Computed properties of InNiO3 (R3c)

The starting structure is a calculated one from the Alexandria database (agm002363991).

r2SCAN: meta-GGA DFT (our DFT code), gave the structure
PBEsol: plane-wave DFT (our DFT code), relaxed for itself
PET-OMat-S: machine-learned potential, relaxed for itself

Computing times, on virtual CPUs of a shared AMD EPYC server
Method | k-points | One run
r2SCAN (our DFT code) | 6×6×6 | 93 s on 1 CPU
r2SCAN (VASP) | 6×6×6 | not given
PBEsol (our DFT code) | 6×6×6 | 61 s on 1 CPU
r2SCAN+rVV10 (our DFT code) | 6×6×6 | 40 s on 1 CPU
HSE06 (our DFT code) | 3×3×3 | 80 s on 1 CPU
HISS (our DFT code) | 3×3×3 | 1.7 min on 1 CPU
PET-OMat-S | n/a | under 1 s on 1 CPU
PBEsol+DMFT (w2dynamics) | 8×8×8 | not given
One run is the wall time to compute the 10-atom cell from scratch, at fixed geometry with those k-points, plus any analysis of its bands, orbitals and charges, which differs between methods. Semilocal runs correct the energies, forces and stresses of HSE06 (our DFT code) and HISS (our DFT code) for a coarse k-mesh, and a single run's time leaves them out. DMFT's k-points and times are for primitive cells, which can have fewer atoms, and one run covers its bands and all the iterations of its loop.

Bulk InNiO3 was computed with parallel spins. At its relaxed geometry under PBEsol, the lower of two antiparallel starts ends within 15 meV per magnetic atom, so the true order is left open. That test may not hold for r2SCAN, which finds much larger moments.

data_InNiO3
_symmetry_space_group_name_H-M 'R3c'
_symmetry_Int_Tables_number 161
_cell_length_a 5.2
_cell_length_b 5.2
_cell_length_c 13.431
_cell_angle_alpha 90
_cell_angle_beta 90
_cell_angle_gamma 120
loop_
_atom_site_label
_atom_site_fract_x
_atom_site_fract_y
_atom_site_fract_z
O1 0.0154 0.3965 0.2602
Ni1 0 0 0.0002
In1 0 0 0.216

In has 6 O at 2.11 to 2.26 Å; Ni has 6 O at 1.94 to 1.99 Å.

Property | r2SCAN | PBEsol | PET-OMat-S
Formation energy (eV/atom) | −1.394 | −1.165 | n/a
Spin moment per atom (μB) | 0.20 | 0.15 | n/a
Volume per atom (Å³) | 10.48 | 10.36 | 11.22
Bulk modulus (GPa) | n/a | 176 | 130
Shear modulus (GPa) | n/a | 67 | 53
Debye temperature from elasticity (K) | n/a | 471 | 424
Highest TO phonon at Γ (cm⁻¹) | n/a | 585 | 550

It has no band gap in r2SCAN. It has none in HSE06 or HISS either. Dynamical mean-field theory (PBEsol+DMFT in w2dynamics; U = 8.9 eV and J = 0.93 eV on Ni d; a static U of 8 eV on O p) describes the paramagnet at 600 K. Such results depend on U and J, and some true Mott insulators stay metals. The paramagnet is a metal whose quasiparticles are damped, so its mass enhancement is rough. It has a mass enhancement of 2.8 and unscreened d moments of up to 0.7 μB.

At 0 K, PBEsol finds no imaginary vibration at the zone centre.